Monoclinic Ti5Mo2C3N4 from first principles

The starting structure is that of TiN (Fm-3m), with 3/7 of the N replaced by C and 2/7 of the Ti replaced by Mo in one ordered arrangement.

Quantum ESPRESSO relaxed the cell in PBEsol, with GBRV 1.5 ultrasoft PBEsol pseudopotentials, cutoffs of 50 Ry for the orbitals and 400 Ry for the density, and Gaussian smearing of 0.1 eV. A copy was also relaxed with the machine-learned potential MACE-MPA-0.

Computing times, on virtual CPUs of a shared server
Method | k-points | One run
PBEsol (Quantum ESPRESSO) | 11×11×5 | 6 min on 16 CPUs
MACE-MPA-0 | n/a | under 1 s on 1 CPU
One run is the wall time to compute the 14-atom cell from scratch, at fixed geometry with those k-points, plus any analysis of its bands, orbitals and charges, which differs between methods.

The density of states is a broadened average over interpolated bands, and can be 20% or more from the value at the Fermi level itself. The formation energy's elemental references include diamond-cubic C.

Monoclinic, Cm (No. 8), with a = 13.104 Å, b = 3.003 Å, c = 7.395 Å, β = 111.8°
C 2a (0.8568, 0, 0.072), 2a (0.1422, 0, 0.924), 2a (0.4274, 0, 0.783)
N 2a (0.7138, 0, 0.640), 2a (0.0011, 0, 0.498), 2a (0.2878, 0, 0.365), 2a (0.5727, 0, 0.227)
Ti 2a (0.2854, 0, 0.855), 2a (0.5720, 0, 0.716), 2a (0.8598, 0, 0.576), 2a (0.1451, 0, 0.429), 2a (0.4257, 0, 0.286)
Mo 2a (0.9949, 0, 0.994), 2a (0.7154, 0, 0.133)

At 0 K, MACE-MPA-0 finds no imaginary vibration in a supercell of 28 atoms.

Method | Formation energy (eV/atom) | Volume per atom (Å³) | Bulk modulus (GPa) | Density of states within 0.4 eV of E_F (states/eV per atom)
PBEsol | −1.217 | 9.65 | n/a | 0.41
MACE-MPA-0 | −1.141 | 9.87 | 299 | n/a

It has no band gap in PBEsol, and the states at the Fermi level are mainly Ti d and Mo d. The tight-binding model GFN1-xTB has no result, as it relaxes the parent to another structure.